Relaxed structures: HgZnTe2

In HgZnTe2, every Hg atom was replaced by Mg, Cd or Pb. Each began in the structure of HgZnTe2, and the atoms and the lattice relaxed within its symmetry.

PbZnTe2 (R3m), unstable to distortion according to a learned potential, relaxed in PBEsol (GPAW):
{"group": "R3m", "cell": {"a": 4.337, "c": 26.077}, "sites": [["Pb", "3a", 0, 0, 0.7469], ["Te", "3a", 0, 0, 0.144], ["Te", "3a", 0, 0, 0.6108], ["Zn", "3a", 0, 0, 0.2483]]}

PbZnTe2 (R3m), held on the lattice of HgZnTe2, relaxed in PBEsol (GPAW):
{"group": "R3m", "cell": {"a": 4.44, "c": 21.827}, "sites": [["Pb", "3a", 0, 0, 0.2581], ["Te", "3a", 0, 0, 0.4043], ["Te", "3a", 0, 0, 0.8561], ["Zn", "3a", 0, 0, 0.7314]]}
